Relaxed structures: IrCoAl2

Biaxial strain was applied to IrCoAl2 in the (001) plane. Positive strain is tensile. The atoms and the rest of the lattice relaxed, so that the only stress is the imposed one.

IrCoAl2 (P4/mmm), spin-polarized, relaxed in MS1 (VASP):
{"group": "P4/mmm", "cell": {"a": 2.93, "c": 5.781}, "sites": [["Al", "2h", 0.5, 0.5, 0.2353], ["Co", "1a", 0, 0, 0], ["Ir", "1b", 0, 0, 0.5]]}

IrCoAl2 (P4/mmm), +1% biaxial strain in the (001) plane, spin-polarized, relaxed in r2SCAN (VASP):
{"group": "P4/mmm", "cell": {"a": 2.96, "c": 5.752}, "sites": [["Al", "2h", 0.5, 0.5, 0.2346], ["Co", "1a", 0, 0, 0], ["Ir", "1b", 0, 0, 0.5]]}

IrCoAl2 (P4/mmm), +1% biaxial strain in the (001) plane, spin-polarized, relaxed in PBEsol (VASP):
{"group": "P4/mmm", "cell": {"a": 2.95, "c": 5.754}, "sites": [["Al", "2h", 0.5, 0.5, 0.235], ["Co", "1a", 0, 0, 0], ["Ir", "1b", 0, 0, 0.5]]}

IrCoAl2 (P4/mmm), +1% biaxial strain in the (001) plane, spin-polarized, relaxed in MS1 (VASP):
{"group": "P4/mmm", "cell": {"a": 2.959, "c": 5.741}, "sites": [["Al", "2h", 0.5, 0.5, 0.2357], ["Co", "1a", 0, 0, 0], ["Ir", "1b", 0, 0, 0.5]]}

IrCoAl2 (P4/mmm), +2% biaxial strain in the (001) plane, spin-polarized, relaxed in r2SCAN (VASP):
{"group": "P4/mmm", "cell": {"a": 2.989, "c": 5.715}, "sites": [["Al", "2h", 0.5, 0.5, 0.2351], ["Co", "1a", 0, 0, 0], ["Ir", "1b", 0, 0, 0.5]]}

IrCoAl2 (P4/mmm), +2% biaxial strain in the (001) plane, spin-polarized, relaxed in PBEsol (VASP):
{"group": "P4/mmm", "cell": {"a": 2.979, "c": 5.714}, "sites": [["Al", "2h", 0.5, 0.5, 0.2355], ["Co", "1a", 0, 0, 0], ["Ir", "1b", 0, 0, 0.5]]}

IrCoAl2 (P4/mmm), +2% biaxial strain in the (001) plane, spin-polarized, relaxed in MS1 (VASP):
{"group": "P4/mmm", "cell": {"a": 2.988, "c": 5.706}, "sites": [["Al", "2h", 0.5, 0.5, 0.2362], ["Co", "1a", 0, 0, 0], ["Ir", "1b", 0, 0, 0.5]]}

IrCoAl2 (P4/mmm), +3% biaxial strain in the (001) plane, spin-polarized, relaxed in r2SCAN (VASP):
{"group": "P4/mmm", "cell": {"a": 3.018, "c": 5.682}, "sites": [["Al", "2h", 0.5, 0.5, 0.2357], ["Co", "1a", 0, 0, 0], ["Ir", "1b", 0, 0, 0.5]]}

IrCoAl2 (P4/mmm), +3% biaxial strain in the (001) plane, spin-polarized, relaxed in PBEsol (VASP):
{"group": "P4/mmm", "cell": {"a": 3.008, "c": 5.678}, "sites": [["Al", "2h", 0.5, 0.5, 0.2361], ["Co", "1a", 0, 0, 0], ["Ir", "1b", 0, 0, 0.5]]}

IrCoAl2 (P4/mmm), +3% biaxial strain in the (001) plane, spin-polarized, relaxed in MS1 (VASP):
{"group": "P4/mmm", "cell": {"a": 3.018, "c": 5.671}, "sites": [["Al", "2h", 0.5, 0.5, 0.2367], ["Co", "1a", 0, 0, 0], ["Ir", "1b", 0, 0, 0.5]]}

IrCoAl2 (P4/mmm), +3% biaxial strain in the (001) plane, other dimensions held, spin-polarized, relaxed in r2SCAN (VASP):
{"group": "P4/mmm", "cell": {"a": 3.018, "c": 5.791}, "sites": [["Al", "2h", 0.5, 0.5, 0.2358], ["Co", "1a", 0, 0, 0], ["Ir", "1b", 0, 0, 0.5]]}

IrCoAl2 (P4/mmm), +3% biaxial strain in the (001) plane, other dimensions held, spin-polarized, relaxed in PBEsol (VASP):
{"group": "P4/mmm", "cell": {"a": 3.008, "c": 5.796}, "sites": [["Al", "2h", 0.5, 0.5, 0.2363], ["Co", "1a", 0, 0, 0], ["Ir", "1b", 0, 0, 0.5]]}

IrCoAl2 (P4/mmm), +3% biaxial strain in the (001) plane, other dimensions held, spin-polarized, relaxed in MS1 (VASP):
{"group": "P4/mmm", "cell": {"a": 3.018, "c": 5.781}, "sites": [["Al", "2h", 0.5, 0.5, 0.237], ["Co", "1a", 0, 0, 0], ["Ir", "1b", 0, 0, 0.5]]}
